Crystal record: B2Al2P3Sb (Cm)

B2Al2P3Sb was built from Ga2Al2P3Sb (Cm; itself made from AlP by substitution) by replacing Ga by B.

Structure relaxed by HSE06 in our DFT code. Relaxed separately: r2SCAN (our DFT code) and the machine-learned potential MACE-MPA-0+D3(BJ).

Computing times, on virtual CPUs of a shared AMD EPYC server
Method | k-points | One run
HSE06 (our DFT code) | 7×7×4 | 65 s on 2 CPUs
r2SCAN (our DFT code) | 7×7×4 | 51 s on 1 CPU
LAK (VASP) | 7×7×4 | not given
r2SCANh (our DFT code) | 4×4×3 | 66 s on 1 CPU
MACE-MPA-0+D3(BJ) | n/a | under 1 s on 1 CPU
One run is the wall time to compute the 8-atom cell from scratch, at fixed geometry with those k-points, plus any analysis of its bands, orbitals and charges, which differs between methods. Semilocal runs correct the energies, forces and stresses of r2SCANh (our DFT code) for a coarse k-mesh, and a single run's time leaves them out.

Spin-orbit coupling is left out of the properties listed below, though the crystal holds Sb. The formation energy's elemental references include orthorhombic P.

The crystal is monoclinic (Cm). Its primitive cell in POSCAR format:
B2Al2P3Sb
1.0
6.037 -1.8165 0.0514
6.037 1.8165 0.0514
-1.0447 0 6.3532
Al P B Sb
2 3 2 1
Direct
0.4918 0.4918 0.518
0.2505 0.2505 0.7528
0.0522 0.0522 0.7255
0.8289 0.8289 0.9635
0.2985 0.2985 0.3994
0.9953 0.9953 0.9927
0.7621 0.7621 0.2308
0.5707 0.5707 0.1674

Method | Band gap (eV) | Formation energy (eV/atom) | Volume per atom (Å³) | Bulk modulus (GPa)
HSE06 | 1.10 | −0.244 | 17.44 | 106
r2SCAN | 0.68 | −0.245 | 17.59 | 104
MACE-MPA-0+D3(BJ) | n/a | −0.149 | 17.17 | 92

In HSE06 the gap is indirect. GAM in the program VASP disagrees on the formation energy, giving 0.209 eV/atom. PBEsol+D3 in the program GPAW disagrees on the band gap, giving 0.30 eV. Local-orbital optB88-vdW in the program CP2K has no result, as it failed a test of convergence.

At 0 K, PBEsol in our DFT code finds no imaginary vibration at the zone centre.